Relaxed structures: Sr2YTaO6

In Sr2YTaO6 at 8 GPa, every Ta atom was replaced by V, Nb or Sb. Each began in the structure of Sr2YTaO6, and the atoms and the lattice relaxed at 8 GPa within its symmetry.

Sr2YVO6 (P21/c), at 8 GPa, relaxed in r2SCAN (VASP):
{"group": "P2_1/c", "cell": {"a": 5.64, "b": 5.63, "c": 9.721, "beta": 125.11}, "sites": [["O", "4e", 0.2034, 0.5115, 0.7707], ["O", "4e", 0.2756, 0.1998, 0.5353], ["O", "4e", 0.3392, 0.7367, 0.5358], ["Sr", "4e", 0.2564, 0.5272, 0.2509], ["V", "2d", 0.5, 0, 0.5], ["Y", "2a", 0, 0, 0]]}

Sr2YVO6 (P21/c), at 8 GPa, relaxed in PBEsol (Quantum ESPRESSO):
{"group": "P2_1/c", "cell": {"a": 5.594, "b": 5.604, "c": 9.645, "beta": 125.03}, "sites": [["O", "4e", 0.1983, 0.5144, 0.7706], ["O", "4e", 0.2748, 0.197, 0.5378], ["O", "4e", 0.3452, 0.7334, 0.539], ["Sr", "4e", 0.2576, 0.5322, 0.2508], ["V", "2d", 0.5, 0, 0.5], ["Y", "2a", 0, 0, 0]]}

Sr2YSbO6 (P21/c), at 8 GPa, relaxed in r2SCAN (VASP):
{"group": "P2_1/c", "cell": {"a": 5.731, "b": 5.767, "c": 9.919, "beta": 125.08}, "sites": [["O", "4e", 0.1867, 0.5189, 0.7643], ["O", "4e", 0.267, 0.1996, 0.5402], ["O", "4e", 0.3456, 0.725, 0.5417], ["Sb", "2d", 0.5, 0, 0.5], ["Sr", "4e", 0.258, 0.5337, 0.2505], ["Y", "2a", 0, 0, 0]]}

Sr2YSbO6 (P21/c), at 8 GPa, relaxed in PBEsol (Quantum ESPRESSO):
{"group": "P2_1/c", "cell": {"a": 5.695, "b": 5.759, "c": 9.869, "beta": 125.03}, "sites": [["O", "4e", 0.1796, 0.5227, 0.7631], ["O", "4e", 0.2656, 0.1981, 0.5431], ["O", "4e", 0.3507, 0.7212, 0.5451], ["Sb", "2d", 0.5, 0, 0.5], ["Sr", "4e", 0.2594, 0.5383, 0.2504], ["Y", "2a", 0, 0, 0]]}
